Ti4CdAlC2 (P-6m2)

The starting structure is that of Ti2AlC (P6_3/mmc), with 1/2 of the Al replaced by Cd in one ordered arrangement.

Quantum ESPRESSO relaxed the cell in PBE, with GBRV 1.5 ultrasoft PBE pseudopotentials, cutoffs of 45 Ry for the orbitals and 360 Ry for the density, and Gaussian smearing of 0.1 eV. That geometry also served for r2SCAN (VASP). A copy was also relaxed with the machine-learned potential MACE-MPA-0.

Computing times, on virtual CPUs of a shared server
Method | k-points | One run
PBE (Quantum ESPRESSO) | 13×13×3 | 98 s on 4 CPUs
r2SCAN (VASP) | 13×13×3 | not given
MACE-MPA-0 | n/a | under 1 s on 1 CPU
One run is the wall time to compute the 8-atom cell from scratch, at fixed geometry with those k-points, plus any analysis of its bands, orbitals and charges, which differs between methods.

The density of states is a broadened average over interpolated bands, and can be 20% or more from the value at the Fermi level itself. The formation energy's elemental references include diamond-cubic C.

The crystal is hexagonal, P-6m2 (No. 187), with a = 3.082 Å, c = 14.151 Å. Its sites are C 2h (1/3, 2/3, 0.2428); Al 1a (0, 0, 0); Ti 2i (2/3, 1/3, 0.1614), 2g (0, 0, 0.3221); Cd 1f (2/3, 1/3, 1/2).

Formation energy (eV/atom): PBE gives −0.667, MACE-MPA-0 gives −0.668
Volume per atom (Å³): PBE gives 14.55, MACE-MPA-0 gives 14.48
Bulk modulus (GPa): MACE-MPA-0 gives 124
Density of states at E_F (states/eV per atom): PBE gives 0.53, r2SCAN gives 0.46

It has no band gap in PBE, and the states at the Fermi level are mainly Ti d.

At 0 K, MACE-MPA-0 finds no imaginary vibration in a supercell of 32 atoms.